Relaxed structures: Sn6GeO8

One point defect at a time was put into Sn6GeO8: O vacancy (site 3 of 4); O vacancy (site 4 of 4). The perfect cell has 30 atoms. Its lattice was held, and the atoms relaxed.

Sn6GeO8 (P63mc), relaxed in HSE06 (our DFT code):
{"group": "P6_3mc", "cell": {"a": 7.472, "c": 12.097}, "sites": [["Ge", "2b", "1/3", "2/3", 0.5949], ["O", "2b", "1/3", "2/3", 0.1158], ["O", "2b", "1/3", "2/3", 0.7409], ["O", "6c", 0.0757, 0.5378, 0.5459], ["O", "6c", 0.1968, 0.3937, 0.9203], ["Sn", "6c", 0.0186, 0.5093, 0.8532], ["Sn", "6c", 0.1759, 0.3518, 0.0909]]}

Sn6GeO8 (P63mc), relaxed in PBEsol (our DFT code):
{"group": "P6_3mc", "cell": {"a": 7.396, "c": 12.011}, "sites": [["Ge", "2b", "1/3", "2/3", 0.5954], ["O", "2b", "1/3", "2/3", 0.1186], ["O", "2b", "1/3", "2/3", 0.743], ["O", "6c", 0.0723, 0.5361, 0.5458], ["O", "6c", 0.1931, 0.3861, 0.919], ["Sn", "6c", 0.0138, 0.5069, 0.8517], ["Sn", "6c", 0.1734, 0.3469, 0.0921]]}

Sn6GeO8 (P63mc), relaxed in LDA (CP2K):
{"group": "P6_3mc", "cell": {"a": 7.312, "c": 11.897}, "sites": [["Ge", "2b", "1/3", "2/3", 0.5954], ["O", "2b", "1/3", "2/3", 0.1185], ["O", "2b", "1/3", "2/3", 0.7418], ["O", "6c", 0.0739, 0.5369, 0.5459], ["O", "6c", 0.1939, 0.3878, 0.9194], ["Sn", "6c", 0.0129, 0.5065, 0.8515], ["Sn", "6c", 0.1732, 0.3465, 0.0922]]}

A neutral O vacancy (site 3 of 4) in Sn6GeO8 (P63mc), 30-atom cell, relaxed in HSE06 (our DFT code):
{"group": "P3m1", "cell": {"a": 7.472, "c": 12.097}, "sites": [["Ge", "1b", "1/3", "2/3", 0.5938], ["Ge", "1c", "2/3", "1/3", 0.0938], ["O", "1b", "1/3", "2/3", 0.1144], ["O", "1b", "1/3", "2/3", 0.7395], ["O", "1c", "2/3", "1/3", 0.2394], ["O", "3d", 0.0774, 0.5387, 0.5433], ["O", "3d", 0.1967, 0.3935, 0.9189], ["O", "3d", 0.3994, 0.1997, 0.4236], ["O", "3d", 0.5379, 0.0758, 0.044], ["Sn", "3d", 0.0187, 0.5093, 0.8521], ["Sn", "3d", 0.1759, 0.3518, 0.0898], ["Sn", "3d", 0.378, 0.189, 0.5961], ["Sn", "3d", 0.5093, 0.0186, 0.3542]]}

A neutral O vacancy (site 3 of 4) in Sn6GeO8 (P63mc), 30-atom cell, relaxed in PBEsol (our DFT code):
{"group": "P3m1", "cell": {"a": 7.396, "c": 12.011}, "sites": [["Ge", "1b", "1/3", "2/3", 0.5943], ["Ge", "1c", "2/3", "1/3", 0.0945], ["O", "1b", "1/3", "2/3", 0.1171], ["O", "1b", "1/3", "2/3", 0.7416], ["O", "1c", "2/3", "1/3", 0.2417], ["O", "3d", 0.0746, 0.5373, 0.5426], ["O", "3d", 0.193, 0.386, 0.9177], ["O", "3d", 0.3928, 0.1964, 0.4229], ["O", "3d", 0.5362, 0.0724, 0.0439], ["Sn", "3d", 0.0141, 0.5071, 0.8507], ["Sn", "3d", 0.1735, 0.3471, 0.0911], ["Sn", "3d", 0.3748, 0.1874, 0.5978], ["Sn", "3d", 0.5071, 0.0142, 0.3525]]}

A neutral O vacancy (site 3 of 4) in Sn6GeO8 (P63mc), 30-atom cell, relaxed in r2SCAN (our DFT code):
{"group": "P3m1", "cell": {"a": 7.448, "c": 12.069}, "sites": [["Ge", "1b", "1/3", "2/3", 0.5938], ["Ge", "1c", "2/3", "1/3", 0.0942], ["O", "1b", "1/3", "2/3", 0.1146], ["O", "1b", "1/3", "2/3", 0.74], ["O", "1c", "2/3", "1/3", 0.2402], ["O", "3d", 0.0768, 0.5384, 0.5426], ["O", "3d", 0.1959, 0.3918, 0.919], ["O", "3d", 0.3979, 0.1989, 0.4232], ["O", "3d", 0.5374, 0.0747, 0.0442], ["Sn", "3d", 0.017, 0.5085, 0.852], ["Sn", "3d", 0.175, 0.35, 0.0906], ["Sn", "3d", 0.3762, 0.1881, 0.5963], ["Sn", "3d", 0.5085, 0.0169, 0.3534]]}

A neutral O vacancy (site 3 of 4) in Sn6GeO8 (P63mc), 30-atom cell, relaxed in LDA (CP2K):
{"group": "P3m1", "cell": {"a": 7.312, "c": 11.897}, "sites": [["Ge", "1b", "1/3", "2/3", 0.5939], ["Ge", "1c", "2/3", "1/3", 0.0946], ["O", "1b", "1/3", "2/3", 0.1168], ["O", "1b", "1/3", "2/3", 0.7403], ["O", "1c", "2/3", "1/3", 0.2407], ["O", "3d", 0.0762, 0.5381, 0.5425], ["O", "3d", 0.1937, 0.3873, 0.918], ["O", "3d", 0.3943, 0.1971, 0.4232], ["O", "3d", 0.537, 0.074, 0.0443], ["Sn", "3d", 0.0133, 0.5067, 0.8506], ["Sn", "3d", 0.1732, 0.3465, 0.0914], ["Sn", "3d", 0.3725, 0.1862, 0.5978], ["Sn", "3d", 0.5066, 0.0133, 0.3525]]}

A neutral O vacancy (site 4 of 4) in Sn6GeO8 (P63mc), 30-atom cell, relaxed in HSE06 (our DFT code):
{"group": "P3m1", "cell": {"a": 7.472, "c": 12.097}, "sites": [["Ge", "1b", "1/3", "2/3", 0.5946], ["Ge", "1c", "2/3", "1/3", 0.1103], ["O", "1b", "1/3", "2/3", 0.1191], ["O", "1b", "1/3", "2/3", 0.7368], ["O", "1c", "2/3", "1/3", 0.6127], ["O", "3d", 0.0777, 0.5389, 0.5396], ["O", "3d", 0.1964, 0.3929, 0.9199], ["O", "3d", 0.3961, 0.198, 0.4172], ["O", "3d", 0.5383, 0.0765, 0.0411], ["Sn", "3d", 0.01, 0.505, 0.8602], ["Sn", "3d", 0.1761, 0.3522, 0.09], ["Sn", "3d", 0.3518, 0.1759, 0.5905], ["Sn", "3d", 0.504, 0.0079, 0.3578]]}

A neutral O vacancy (site 4 of 4) in Sn6GeO8 (P63mc), 30-atom cell, relaxed in PBEsol (our DFT code):
{"group": "P3m1", "cell": {"a": 7.396, "c": 12.011}, "sites": [["Ge", "1b", "1/3", "2/3", 0.5952], ["Ge", "1c", "2/3", "1/3", 0.1156], ["O", "1b", "1/3", "2/3", 0.1238], ["O", "1b", "1/3", "2/3", 0.7399], ["O", "1c", "2/3", "1/3", 0.6141], ["O", "3d", 0.0743, 0.5371, 0.5394], ["O", "3d", 0.193, 0.3859, 0.92], ["O", "3d", 0.3888, 0.1944, 0.4133], ["O", "3d", 0.5373, 0.0746, 0.0447], ["Sn", "3d", 0.0063, 0.5031, 0.8592], ["Sn", "3d", 0.1737, 0.3475, 0.0928], ["Sn", "3d", 0.3471, 0.1735, 0.5892], ["Sn", "3d", 0.5025, 0.0049, 0.3526]]}

A neutral O vacancy (site 4 of 4) in Sn6GeO8 (P63mc), 30-atom cell, relaxed in r2SCAN (our DFT code):
{"group": "P3m1", "cell": {"a": 7.448, "c": 12.069}, "sites": [["Ge", "1b", "1/3", "2/3", 0.5951], ["Ge", "1c", "2/3", "1/3", 0.1116], ["O", "1b", "1/3", "2/3", 0.1196], ["O", "1b", "1/3", "2/3", 0.738], ["O", "1c", "2/3", "1/3", 0.6128], ["O", "3d", 0.0766, 0.5383, 0.5399], ["O", "3d", 0.1957, 0.3915, 0.9196], ["O", "3d", 0.3944, 0.1972, 0.4167], ["O", "3d", 0.538, 0.076, 0.0416], ["Sn", "3d", 0.0086, 0.5043, 0.8593], ["Sn", "3d", 0.1752, 0.3504, 0.0905], ["Sn", "3d", 0.3501, 0.1751, 0.5907], ["Sn", "3d", 0.5033, 0.0066, 0.3568]]}

A neutral O vacancy (site 4 of 4) in Sn6GeO8 (P63mc), 30-atom cell, relaxed in LDA (CP2K):
{"group": "P3m1", "cell": {"a": 7.312, "c": 11.897}, "sites": [["Ge", "1b", "1/3", "2/3", 0.595], ["Ge", "1c", "2/3", "1/3", 0.1149], ["O", "1b", "1/3", "2/3", 0.1233], ["O", "1b", "1/3", "2/3", 0.7387], ["O", "1c", "2/3", "1/3", 0.6141], ["O", "3d", 0.0755, 0.5377, 0.5399], ["O", "3d", 0.1938, 0.3876, 0.9203], ["O", "3d", 0.3898, 0.1949, 0.4139], ["O", "3d", 0.5378, 0.0756, 0.0449], ["Sn", "3d", 0.0062, 0.5031, 0.8583], ["Sn", "3d", 0.1735, 0.347, 0.0929], ["Sn", "3d", 0.3467, 0.1733, 0.5899], ["Sn", "3d", 0.5027, 0.0054, 0.352]]}
